Relaxed structures: Cd5S3Se2

In Cd5S3Se2, one Cd atom in 15 (site 1 of 3) was replaced by Cu, Ag or In. All runs used one cell of 30 atoms, in which the atoms and the lattice relaxed.

Cd5S3Se2 (C2), relaxed in r2SCAN+D3(BJ):
{"group": "C2", "cell": {"a": 13.292, "b": 5.948, "c": 9.401, "beta": 134.97}, "sites": [["Cd", "2a", 0, 0.0198, 0], ["Cd", "4c", 0.0917, 0.4997, 0.79], ["Cd", "4c", 0.1965, 0.9906, 0.5915], ["S", "2b", 0, 0.7496, 0.5], ["S", "4c", 0.1029, 0.2499, 0.3047], ["Se", "4c", 0.2002, 0.75, 0.1026]]}

Cu substituting for Cd (site 1 of 3) in Cd5S3Se2 (C2), 1 in 15, spin-polarized, relaxed in r2SCAN:
30
Lattice="6.6159 0 6.5007 6.7162 0 -6.6008 -0.0501 8.9711 6.5507" pbc="T T T"
Se 7.345 1.541 -2.048
S 4.645 4.491 -0.757
S 11.291 1.47 -0.724
Cd 6.666 3.132 -0.05
S 2.041 1.47 0.624
S 8.687 4.491 0.657
Cd 10.62 2.931 1.246
Cd 3.85 5.939 1.193
Se 5.987 1.541 1.948
Se 5.916 7.449 1.911
Cd 1.371 3.044 2.507
Cd 8.002 5.982 2.613
S 9.974 1.44 3.2
S 9.974 7.473 3.2
S 3.308 4.515 3.25
Cd 11.946 5.982 3.788
Cd 5.245 3.044 3.994
Cd 5.244 8.915 4.006
Se 7.281 4.569 4.752
Cd 9.327 2.931 5.155
Cd 9.305 8.92 5.179
Cd 2.766 5.939 5.308
S 4.758 7.381 5.98
Cd 6.616 0.092 6.501
Cu 6.616 6.105 6.501
S 8.474 7.381 7.022
Cd 3.927 8.92 7.823
Se 5.951 4.569 8.249
Cd 7.988 8.915 8.995
Se 7.316 7.449 11.091

Cu substituting for Cd (site 1 of 3) in Cd5S3Se2 (C2), 1 in 15, spin-polarized, relaxed in PBEsol:
30
Lattice="6.5672 0 6.5199 6.6159 0 -6.5686 -0.0244 8.8263 6.5442" pbc="T T T"
Se 7.259 1.499 -2.009
S 11.157 1.451 -0.677
S 4.583 4.416 -0.717
Cd 6.592 3.074 -0.024
S 2.026 1.451 0.629
S 8.6 4.416 0.668
Cd 3.82 5.841 1.227
Cd 10.536 2.907 1.289
Se 5.866 7.335 1.93
Se 5.924 1.499 1.96
Cd 1.356 2.985 2.519
Cd 7.93 5.865 2.623
S 9.875 1.442 3.236
S 9.875 7.349 3.236
S 3.284 4.43 3.26
Cd 11.821 5.865 3.848
Cd 5.211 2.985 4.001
Cd 5.185 8.774 4.013
Se 7.193 4.525 4.757
Cd 9.214 2.907 5.182
Cd 9.223 8.75 5.226
Cd 2.747 5.841 5.293
S 4.73 7.248 5.964
Cd 6.567 0.102 6.52
Cu 6.567 6.047 6.52
S 8.404 7.248 7.076
Cd 3.911 8.75 7.814
Se 5.942 4.525 8.283
Cd 7.949 8.774 9.027
Se 7.269 7.335 11.11

Cu substituting for Cd (site 1 of 3) in Cd5S3Se2 (C2), 1 in 15, spin-polarized, relaxed in r2SCAN+D3(BJ):
30
Lattice="6.5735 0 6.4525 6.687 0 -6.5661 -0.0568 8.9291 6.5093" pbc="T T T"
Se 7.306 1.535 -2.045
S 4.619 4.469 -0.76
S 11.231 1.465 -0.732
Cd 6.63 3.119 -0.057
S 2.03 1.465 0.619
S 8.642 4.469 0.646
Cd 10.563 2.914 1.231
Cd 3.825 5.911 1.177
Se 5.955 1.535 1.932
Se 5.88 7.412 1.89
Cd 1.36 3.034 2.488
Cd 7.955 5.952 2.59
S 9.917 1.426 3.17
S 3.287 4.499 3.226
S 9.917 7.437 3.17
Cd 11.879 5.952 3.749
Cd 5.214 3.034 3.964
Cd 5.212 8.869 3.978
Se 7.239 4.549 4.717
Cd 9.271 2.914 5.108
Cd 9.249 8.881 5.133
Cd 2.748 5.911 5.276
S 4.728 7.348 5.942
Cd 6.573 0.093 6.453
Cu 6.573 6.08 6.453
S 8.419 7.348 6.963
Cd 3.898 8.881 7.772
Se 5.908 4.549 8.188
Cd 7.935 8.869 8.927
Se 7.267 7.412 11.015

Ag substituting for Cd (site 1 of 3) in Cd5S3Se2 (C2), 1 in 15, relaxed in r2SCAN:
30
Lattice="6.7049 0 6.6517 6.7188 0 -6.6656 -0.0069 8.9087 6.6587" pbc="T T T"
Se 7.399 1.48 -1.999
S 11.382 1.484 -0.674
S 4.671 4.445 -0.667
Cd 6.712 3.081 -0.007
S 2.042 1.484 0.66
S 8.753 4.445 0.653
Cd 10.694 2.921 1.317
Cd 3.971 5.9 1.312
Se 6.024 1.48 1.986
Se 6.038 7.417 1.986
Cd 1.388 2.995 2.609
Cd 8.121 5.916 2.639
S 10.064 1.469 3.319
S 3.352 4.451 3.326
S 10.064 7.418 3.319
Cd 5.317 2.995 4.043
Cd 12.007 5.916 3.999
Cd 5.292 8.885 4.057
Se 7.391 4.47 4.715
Cd 9.434 2.921 5.32
Cd 2.734 5.9 5.34
Cd 9.447 8.845 5.338
S 4.654 7.406 6.005
Cd 6.705 0.119 6.652
Ag 6.705 6.126 6.652
S 8.756 7.406 7.299
Cd 3.963 8.845 7.965
Se 6.018 4.47 8.588
Cd 8.118 8.885 9.247
Se 7.371 7.417 11.317

Ag substituting for Cd (site 1 of 3) in Cd5S3Se2 (C2), 1 in 15, relaxed in PBEsol:
30
Lattice="6.6418 0 6.5962 6.6536 0 -6.608 -0.0059 8.82 6.6021" pbc="T T T"
Se 7.328 1.463 -1.981
S 11.272 1.471 -0.666
S 4.624 4.401 -0.66
Cd 6.648 3.051 -0.006
S 8.671 4.401 0.648
S 2.023 1.471 0.654
Cd 10.598 2.895 1.31
Cd 3.93 5.841 1.302
Se 5.968 1.463 1.969
Se 5.98 7.343 1.97
Cd 1.373 2.965 2.588
Cd 8.045 5.852 2.618
S 9.969 1.458 3.292
S 3.321 4.406 3.298
S 9.969 7.344 3.292
Cd 5.269 2.965 4.008
Cd 11.892 5.852 3.967
Cd 5.237 8.795 4.025
Se 7.314 4.438 4.687
Cd 9.34 2.895 5.274
Cd 2.712 5.841 5.295
Cd 9.359 8.753 5.297
S 4.625 7.323 5.958
Cd 6.642 0.121 6.596
Ag 6.642 6.07 6.596
S 8.659 7.323 7.234
Cd 3.924 8.753 7.895
Se 5.969 4.438 8.505
Cd 8.047 8.795 9.167
Se 7.303 7.343 11.222

Ag substituting for Cd (site 1 of 3) in Cd5S3Se2 (C2), 1 in 15, relaxed in r2SCAN+D3(BJ):
30
Lattice="6.6651 0 6.5967 6.6945 0 -6.6262 -0.0147 8.8733 6.6115" pbc="T T T"
Se 7.366 1.475 -1.995
S 11.329 1.479 -0.684
S 4.65 4.426 -0.673
Cd 6.68 3.07 -0.015
S 8.71 4.426 0.643
S 2.03 1.479 0.654
Cd 10.64 2.907 1.297
Cd 3.949 5.873 1.295
Se 5.994 1.475 1.966
Se 6.005 7.385 1.965
Cd 1.377 2.986 2.587
Cd 8.077 5.892 2.617
S 10.012 1.462 3.284
S 3.333 4.434 3.298
S 10.012 7.388 3.284
Cd 5.288 2.986 4.009
Cd 11.947 5.892 3.951
Cd 5.262 8.849 4.023
Se 7.351 4.452 4.682
Cd 9.385 2.907 5.27
Cd 2.716 5.873 5.302
Cd 9.397 8.813 5.287
S 4.624 7.378 5.96
Cd 6.665 0.118 6.597
Ag 6.665 6.107 6.597
S 8.706 7.378 7.233
Cd 3.933 8.813 7.906
Se 5.979 4.452 8.511
Cd 8.068 8.849 9.17
Se 7.325 7.385 11.228

In substituting for Cd (site 1 of 3) in Cd5S3Se2 (C2), 1 in 15, relaxed in r2SCAN:
30
Lattice="6.7089 0 6.7054 6.7155 0 -6.7121 -0.0033 9.004 6.7088" pbc="T T T"
Cd 5.313 0.013 -2.661
Se 7.397 1.512 -1.999
S 11.38 1.495 -0.664
S 4.669 4.507 -0.672
Cd 6.712 3.13 -0.003
S 2.044 1.495 0.657
S 8.755 4.507 0.665
Cd 10.657 2.931 1.317
Cd 3.985 5.931 1.332
Se 6.028 1.512 1.993
Se 6.015 7.506 1.993
Cd 1.435 2.979 2.641
Cd 8.122 6.028 2.616
Cd 8.111 0.013 2.654
S 10.067 1.499 3.349
S 10.067 7.505 3.349
S 3.354 4.503 3.353
Cd 5.273 2.979 4.065
Cd 12.011 6.028 4.083
Se 7.396 4.502 4.704
Cd 9.477 2.931 5.382
Cd 2.724 5.931 5.374
Cd 9.447 8.966 5.354
S 4.686 7.49 6.049
Cd 6.709 0.113 6.705
In 6.709 6.093 6.705
S 8.732 7.49 7.362
Cd 3.97 8.966 8.056
Se 6.022 4.502 8.707
Se 7.403 7.506 11.417

In substituting for Cd (site 1 of 3) in Cd5S3Se2 (C2), 1 in 15, relaxed in PBEsol:
30
Lattice="6.6501 0 6.6459 6.6564 0 -6.6522 -0.0031 8.9247 6.649" pbc="T T T"
Cd 5.266 0.013 -2.637
Se 7.332 1.5 -1.981
S 11.279 1.48 -0.658
S 4.628 4.467 -0.668
Cd 6.653 3.106 -0.003
S 2.028 1.48 0.651
S 8.678 4.467 0.661
Cd 10.562 2.904 1.304
Cd 3.948 5.876 1.317
Se 5.975 1.5 1.975
Se 5.96 7.44 1.974
Cd 8.041 0.013 2.631
Cd 1.428 2.952 2.615
Cd 8.051 5.977 2.593
S 9.978 1.486 3.32
S 3.325 4.465 3.323
S 9.978 7.439 3.32
Cd 5.223 2.952 4.031
Cd 11.905 5.977 4.046
Se 7.333 4.455 4.655
Cd 9.395 2.904 5.336
Cd 2.702 5.876 5.329
Cd 9.364 8.886 5.306
S 4.638 7.43 5.993
Cd 6.65 0.114 6.646
In 6.65 6.039 6.646
S 8.662 7.43 7.299
Cd 3.937 8.886 7.986
Se 5.967 4.455 8.637
Se 7.34 7.44 11.318

In substituting for Cd (site 1 of 3) in Cd5S3Se2 (C2), 1 in 15, relaxed in r2SCAN+D3(BJ):
30
Lattice="6.6747 0 6.6712 6.6793 0 -6.6758 -0.0023 8.9566 6.6735" pbc="T T T"
Cd 5.285 0.013 -2.645
Se 7.358 1.503 -1.985
S 11.32 1.487 -0.659
S 4.643 4.483 -0.667
Cd 6.677 3.117 -0.002
S 2.033 1.487 0.655
S 8.711 4.483 0.663
Cd 10.601 2.915 1.312
Cd 3.964 5.9 1.326
Se 5.996 1.503 1.981
Se 5.984 7.467 1.984
Cd 8.069 0.013 2.64
Cd 1.427 2.963 2.628
Cd 8.08 5.996 2.603
S 10.014 1.491 3.333
S 3.337 4.479 3.336
S 10.014 7.466 3.333
Cd 5.247 2.963 4.043
Cd 11.949 5.996 4.063
Se 7.359 4.476 4.678
Cd 2.71 5.9 5.345
Cd 9.4 8.917 5.328
Cd 9.428 2.915 5.355
S 4.659 7.452 6.017
Cd 6.675 0.114 6.671
In 6.675 6.062 6.671
S 8.691 7.452 7.326
Cd 3.95 8.917 8.014
Se 5.99 4.476 8.665
Se 7.366 7.467 11.359
